Relaxed structures: VSiGe

In VSiGe, a fraction x of the V atoms was replaced by Hf. Every composition used one cell of 12 atoms with 4 of these sites, and the atoms and the lattice relaxed.

HfVSi2Ge2 (F222), relaxed in PBEsol (VASP):
{"group": "F222", "cell": {"a": 4.894, "b": 8.439, "c": 8.709}, "sites": [["Ge", "8f", 0, 0.1612, 0], ["Hf", "4b", 0, 0, 0.5], ["Si", "8i", 0.25, 0.0917, 0.25], ["V", "4d", 0.25, 0.25, 0.75]]}
